Relaxed structures: Mg5S3Se2

Films of Mg5S3Se2 with (11-20) faces were cut to different thicknesses. Each has the bulk's composition, and bare surfaces. Indices refer to the conventional cell of the ordered crystal (R3m). The in-plane lattice was held at the bulk's, and all atoms relaxed.

The (11-20) surface of Mg5S3Se2 (R3m), 4.1 Å film, relaxed in PBE (VASP):
20
Lattice="16.9315 -0.0001 0 -0.9983 7.0507 0 0 0 15.0555" pbc="T T F"
S 5.481 2.301 6.432
S 12.261 2.27 6.392
S 1.818 4.27 6.511
Se 14.799 6.082 6.476
Se 8.018 6.419 6.484
Mg 10.136 1.568 7.109
Mg -0.435 4.317 7.176
Mg 3.277 2.521 7.254
Mg 13.709 0.639 7.465
Mg 6.454 4.28 7.451
Mg 6.953 0.755 7.605
Mg 13.21 4.164 7.591
Mg 2.778 6.046 7.801
Mg 0.064 0.791 7.88
Mg 9.636 5.094 7.947
S 2.317 0.744 8.544
Se 15.298 2.556 8.58
Se 8.517 2.894 8.571
S 4.982 5.826 8.623
S 11.761 5.795 8.663

The (11-20) surface of Mg5S3Se2 (R3m), 6.2 Å film, relaxed in PBE (VASP):
30
Lattice="16.9315 -0.0001 0 -0.9983 7.0507 0 0 0 17.111" pbc="T T F"
Se 15.215 5.928 6.29
Se 8.282 6.948 6.29
S 5.541 2.005 6.485
S 12.292 2.833 6.462
S 2.03 3.949 6.481
Mg 10.01 2.25 6.748
Mg -0.329 3.891 6.759
Mg 6.834 0.043 6.857
Mg 3.195 1.906 6.867
Mg 12.911 5.096 6.862
S 2.399 0.316 8.556
Mg 13.139 1.848 8.556
Se 15.704 2.308 8.556
Mg 6.125 3.205 8.556
Se 8.715 3.512 8.556
Mg 2.609 5.16 8.556
S 5.084 5.495 8.556
Mg 9.201 6.06 8.556
S 11.707 6.412 8.556
Mg 15.841 7.032 8.556
Mg 3.195 1.906 10.244
Mg 12.911 5.096 10.249
Mg 6.834 0.043 10.254
Mg 10.01 2.25 10.363
Mg -0.329 3.891 10.352
S 5.541 2.005 10.626
S 12.292 2.833 10.649
S 2.03 3.949 10.63
Se 15.215 5.928 10.821
Se 8.282 6.948 10.821

The (11-20) surface of Mg5S3Se2 (R3m), 8.2 Å film, relaxed in PBE (VASP):
40
Lattice="16.9315 -0.0001 0 -0.9983 7.0507 0 0 0 19.1665" pbc="T T F"
Se 15.245 5.876 6.227
Se 8.26 7.004 6.23
S 5.564 2.026 6.478
S 12.286 2.855 6.456
S 2.024 3.914 6.48
Mg 10.013 2.271 6.812
Mg -0.321 3.864 6.836
Mg 6.872 0.114 7.02
Mg 3.244 1.932 6.984
Mg 12.994 5.062 7.002
Mg 9.273 6.065 8.385
Mg 15.928 7.048 8.398
Mg 13.147 1.808 8.462
Mg 6.153 3.296 8.451
Mg 2.601 5.17 8.477
S 2.452 0.329 8.623
Se 15.705 2.259 8.594
Se 8.734 3.556 8.597
S 5.058 5.53 8.636
S 11.733 6.403 8.605
S 5.557 2.005 10.531
S 1.953 3.854 10.543
Se 9.233 0.031 10.569
S 12.232 2.877 10.561
Se 15.206 5.784 10.573
Mg 3.101 1.645 10.69
Mg 12.648 5.333 10.704
Mg 5.654 6.821 10.716
Mg 9.772 2.54 10.782
Mg 16.427 3.523 10.768
Mg 6.373 3.64 12.147
Mg 13.493 1.537 12.164
Mg 2.745 5.457 12.182
Mg 0.178 0.338 12.33
Mg 9.514 5.796 12.354
S 2.524 0.389 12.687
S 5.064 5.552 12.688
S 11.787 6.38 12.711
Se 15.745 2.351 12.939
Se 8.759 3.478 12.937
